Relaxed structures: HgSe

In HgSe, one Hg atom in 16 was replaced by Si, Ge or Pt. All runs used one cell of 32 atoms, in which the atoms and the lattice relaxed.

Si substituting for Hg in HgSe (F-43m), 1 in 16, relaxed in r2SCAN:
{"group": "I-43m", "cell": {"a": 12.384}, "sites": [["Hg", "6b", 0, 0, 0.5], ["Hg", "24g", 0.0069, 0.2492, 0.2492], ["Se", "8c", 0.1083, 0.1083, 0.8917], ["Se", "24g", 0.1223, 0.3731, 0.6269], ["Si", "2a", 0, 0, 0]]}

Si substituting for Hg in HgSe (F-43m), 1 in 16, relaxed in PBEsol:
{"group": "I-43m", "cell": {"a": 12.269}, "sites": [["Hg", "6b", 0, 0, 0.5], ["Hg", "24g", 0.0061, 0.2487, 0.2487], ["Se", "8c", 0.11, 0.11, 0.89], ["Se", "24g", 0.1222, 0.3732, 0.6268], ["Si", "2a", 0, 0, 0]]}

Si substituting for Hg in HgSe (F-43m), 1 in 16, relaxed in HSE06:
{"group": "I-43m", "cell": {"a": 12.396}, "sites": [["Hg", "6b", 0, 0, 0.5], ["Hg", "24g", 0.0066, 0.2496, 0.2496], ["Se", "8c", 0.1087, 0.1087, 0.8913], ["Se", "24g", 0.1228, 0.3728, 0.6272], ["Si", "2a", 0, 0, 0]]}

Si substituting for Hg in HgSe (F-43m), 1 in 16, relaxed in HISS:
{"group": "I-43m", "cell": {"a": 12.296}, "sites": [["Hg", "6b", 0, 0, 0.5], ["Hg", "24g", 0.0057, 0.2494, 0.2494], ["Se", "8c", 0.1091, 0.1091, 0.8909], ["Se", "24g", 0.1232, 0.3728, 0.6272], ["Si", "2a", 0, 0, 0]]}

Ge substituting for Hg in HgSe (F-43m), 1 in 16, relaxed in r2SCAN:
{"group": "I-43m", "cell": {"a": 12.382}, "sites": [["Ge", "2a", 0, 0, 0], ["Hg", "6b", 0, 0, 0.5], ["Hg", "24g", 0.0008, 0.2504, 0.2504], ["Se", "8c", 0.1246, 0.1246, 0.8754], ["Se", "24g", 0.1249, 0.3751, 0.6249]]}

Ge substituting for Hg in HgSe (F-43m), 1 in 16, relaxed in PBEsol:
{"group": "I-43m", "cell": {"a": 12.28}, "sites": [["Ge", "2a", 0, 0, 0], ["Hg", "6b", 0, 0, 0.5], ["Hg", "24g", 0.0015, 0.25, 0.25], ["Se", "8c", 0.1246, 0.1246, 0.8754], ["Se", "24g", 0.1244, 0.3749, 0.6251]]}

Ge substituting for Hg in HgSe (F-43m), 1 in 16, relaxed in HSE06:
{"group": "I-43m", "cell": {"a": 12.377}, "sites": [["Ge", "2a", 0, 0, 0], ["Hg", "6b", 0, 0, 0.5], ["Hg", "24g", 0.0005, 0.2506, 0.2506], ["Se", "8c", 0.1256, 0.1256, 0.8744], ["Se", "24g", 0.1247, 0.1247, 0.3749]]}

Ge substituting for Hg in HgSe (F-43m), 1 in 16, relaxed in HISS:
{"group": "I-43m", "cell": {"a": 12.289}, "sites": [["Ge", "2a", 0, 0, 0], ["Hg", "6b", 0, 0, 0.5], ["Hg", "24g", 0.0004, 0.2507, 0.2507], ["Se", "8c", 0.1263, 0.1263, 0.8737], ["Se", "24g", 0.1247, 0.1247, 0.3749]]}

Pt substituting for Hg in HgSe (F-43m), 1 in 16, spin-polarized, relaxed in r2SCAN:
{"group": "I-43m", "cell": {"a": 12.304}, "sites": [["Hg", "6b", 0, 0, 0.5], ["Hg", "24g", 0.0043, 0.2481, 0.7519], ["Pt", "2a", 0, 0, 0], ["Se", "8c", 0.1151, 0.1151, 0.8849], ["Se", "24g", 0.1253, 0.1253, 0.3733]]}

Pt substituting for Hg in HgSe (F-43m), 1 in 16, spin-polarized, relaxed in PBEsol:
{"group": "I-43m", "cell": {"a": 12.205}, "sites": [["Hg", "6b", 0, 0, 0.5], ["Hg", "24g", 0.0043, 0.248, 0.752], ["Pt", "2a", 0, 0, 0], ["Se", "8c", 0.115, 0.115, 0.885], ["Se", "24g", 0.1252, 0.1252, 0.3732]]}
